Relaxed structures: CdHg3Te4

In CdHg3Te4, every Cd atom was replaced by Mg or Zn. Each began in the structure of CdHg3Te4, and the atoms and the lattice relaxed within its symmetry.

CdHg3Te4 (Amm2), relaxed in BEEF-vdW (VASP):
{"group": "Amm2", "cell": {"a": 4.763, "b": 9.516, "c": 13.44}, "sites": [["Cd", "2b", 0.5, 0, 0.9996], ["Hg", "2b", 0.5, 0, 0.5003], ["Hg", "4d", 0, 0.2499, 0.75], ["Te", "2a", 0, 0, 0.3752], ["Te", "2a", 0, 0, 0.8761], ["Te", "4e", 0.5, 0.2488, 0.1244]]}

CdHg3Te4 (Amm2), relaxed in HSE06 (our DFT code):
{"group": "Amm2", "cell": {"a": 4.636, "b": 9.269, "c": 13.108}, "sites": [["Cd", "2b", 0.5, 0, 0.9994], ["Hg", "2b", 0.5, 0, 0.5004], ["Hg", "4d", 0, 0.2497, 0.7499], ["Te", "2a", 0, 0, 0.3752], ["Te", "2a", 0, 0, 0.8751], ["Te", "4e", 0.5, 0.2496, 0.125]]}

CdHg3Te4 (Amm2), relaxed in revPBE0 (VASP):
{"group": "Amm2", "cell": {"a": 4.67, "b": 9.327, "c": 13.173}, "sites": [["Cd", "2b", 0.5, 0, 0.9993], ["Hg", "2b", 0.5, 0, 0.5004], ["Hg", "4d", 0, 0.2497, 0.7499], ["Te", "2a", 0, 0, 0.3753], ["Te", "2a", 0, 0, 0.8751], ["Te", "4e", 0.5, 0.2497, 0.1251]]}

CdHg3Te4 (Amm2), relaxed in LDA (CP2K):
{"group": "Amm2", "cell": {"a": 4.58, "b": 9.152, "c": 12.919}, "sites": [["Cd", "2b", 0.5, 0, 0.9997], ["Hg", "2b", 0.5, 0, 0.5002], ["Hg", "4d", 0, 0.25, 0.25], ["Te", "2a", 0, 0, 0.3751], ["Te", "2a", 0, 0, 0.8754], ["Te", "4e", 0.5, 0.2496, 0.1248]]}

MgHg3Te4 (Amm2), relaxed in BEEF-vdW (VASP):
{"group": "Amm2", "cell": {"a": 4.743, "b": 9.461, "c": 13.348}, "sites": [["Hg", "2b", 0.5, 0, 0.5011], ["Hg", "4d", 0, 0.2487, 0.7499], ["Mg", "2b", 0.5, 0, 0.9983], ["Te", "2a", 0, 0, 0.3754], ["Te", "2a", 0, 0, 0.8801], ["Te", "4e", 0.5, 0.245, 0.1226]]}

MgHg3Te4 (Amm2), relaxed in HSE06 (our DFT code):
{"group": "Amm2", "cell": {"a": 4.637, "b": 9.236, "c": 13.058}, "sites": [["Hg", "2b", 0.5, 0, 0.501], ["Hg", "4d", 0, 0.2498, 0.7498], ["Mg", "2b", 0.5, 0, 0.9982], ["Te", "2a", 0, 0, 0.3758], ["Te", "2a", 0, 0, 0.8773], ["Te", "4e", 0.5, 0.2471, 0.124]]}

MgHg3Te4 (Amm2), relaxed in revPBE0 (VASP):
{"group": "Amm2", "cell": {"a": 4.673, "b": 9.296, "c": 13.101}, "sites": [["Hg", "2b", 0.5, 0, 0.5009], ["Hg", "4d", 0, 0.2498, 0.7498], ["Mg", "2b", 0.5, 0, 0.9982], ["Te", "2a", 0, 0, 0.3759], ["Te", "2a", 0, 0, 0.8777], ["Te", "4e", 0.5, 0.2469, 0.1239]]}

ZnHg3Te4 (Amm2), relaxed in revPBE0 (VASP):
{"group": "Amm2", "cell": {"a": 4.576, "b": 9.221, "c": 12.932}, "sites": [["Hg", "2b", 0.5, 0, 0.5017], ["Hg", "4d", 0, 0.247, 0.7502], ["Te", "2a", 0, 0, 0.3748], ["Te", "2a", 0, 0, 0.8839], ["Te", "4e", 0.5, 0.2402, 0.1198], ["Zn", "2b", 0.5, 0, 0.9994]]}

MgHg3Te4 (Amm2), held on the lattice of CdHg3Te4, relaxed in r2SCAN (our DFT code):
{"group": "Amm2", "cell": {"a": 4.651, "b": 9.293, "c": 13.125}, "sites": [["Hg", "2b", 0.5, 0, 0.5011], ["Hg", "4d", 0, 0.2494, 0.7499], ["Mg", "2b", 0.5, 0, 0.9983], ["Te", "2a", 0, 0, 0.3756], ["Te", "2a", 0, 0, 0.8778], ["Te", "4e", 0.5, 0.2468, 0.1237]]}

MgHg3Te4 (Amm2), held on the lattice of CdHg3Te4, relaxed in PBEsol (our DFT code):
{"group": "Amm2", "cell": {"a": 4.606, "b": 9.203, "c": 12.991}, "sites": [["Hg", "2b", 0.5, 0, 0.501], ["Hg", "4d", 0, 0.2499, 0.75], ["Mg", "2b", 0.5, 0, 0.9985], ["Te", "2a", 0, 0, 0.3755], ["Te", "2a", 0, 0, 0.8766], ["Te", "4e", 0.5, 0.248, 0.1242]]}

MgHg3Te4 (Amm2), held on the lattice of CdHg3Te4, relaxed in BEEF-vdW (VASP):
{"group": "Amm2", "cell": {"a": 4.763, "b": 9.516, "c": 13.44}, "sites": [["Hg", "2b", 0.5, 0, 0.5011], ["Hg", "4d", 0, 0.2488, 0.75], ["Mg", "2b", 0.5, 0, 0.9984], ["Te", "2a", 0, 0, 0.3753], ["Te", "2a", 0, 0, 0.88], ["Te", "4e", 0.5, 0.2451, 0.1226]]}

MgHg3Te4 (Amm2), held on the lattice of CdHg3Te4, relaxed in HSE06 (our DFT code):
{"group": "Amm2", "cell": {"a": 4.637, "b": 9.269, "c": 13.106}, "sites": [["Hg", "2b", 0.5, 0, 0.5013], ["Hg", "4d", 0, 0.2499, 0.75], ["Mg", "2b", 0.5, 0, 0.9983], ["Te", "2a", 0, 0, 0.3756], ["Te", "2a", 0, 0, 0.877], ["Te", "4e", 0.5, 0.2472, 0.1238]]}

MgHg3Te4 (Amm2), held on the lattice of CdHg3Te4, relaxed in revPBE0 (VASP):
{"group": "Amm2", "cell": {"a": 4.668, "b": 9.328, "c": 13.179}, "sites": [["Hg", "2b", 0.5, 0, 0.5014], ["Hg", "4d", 0, 0.25, 0.7501], ["Mg", "2b", 0.5, 0, 0.9982], ["Te", "2a", 0, 0, 0.3757], ["Te", "2a", 0, 0, 0.8773], ["Te", "4e", 0.5, 0.247, 0.1237]]}
